Relaxed structures: CuSbS2

In CuSbS2, every S atom was replaced by Se or Te. Each began in the structure of CuSbS2, and the atoms and the lattice relaxed within its symmetry.

CuSbS2 (Pnma), relaxed in PBE+D3(BJ) (Quantum ESPRESSO):
{"group": "Pnma", "cell": {"a": 6.014, "b": 3.763, "c": 14.169}, "sites": [["Cu", "4c", 0.2473, 0.75, 0.6725], ["S", "4c", 0.1234, 0.25, 0.5958], ["S", "4c", 0.124, 0.75, 0.8233], ["Sb", "4c", 0.2209, 0.25, 0.942]]}

CuSbSe2 (Pnma), relaxed in PBE+D3(BJ) (Quantum ESPRESSO):
{"group": "Pnma", "cell": {"a": 6.314, "b": 3.967, "c": 14.69}, "sites": [["Cu", "4c", 0.2452, 0.75, 0.6712], ["Sb", "4c", 0.2175, 0.25, 0.9468], ["Se", "4c", 0.1217, 0.75, 0.8252], ["Se", "4c", 0.1221, 0.25, 0.5958]]}

CuSbSe2 (Pnma), held on the lattice of CuSbS2, relaxed in PBE+D3(BJ) (Quantum ESPRESSO):
{"group": "Pnma", "cell": {"a": 6.014, "b": 3.764, "c": 14.165}, "sites": [["Cu", "4c", 0.2497, 0.75, 0.6726], ["Sb", "4c", 0.2014, 0.25, 0.9557], ["Se", "4c", 0.1158, 0.25, 0.5953], ["Se", "4c", 0.1322, 0.75, 0.8264]]}
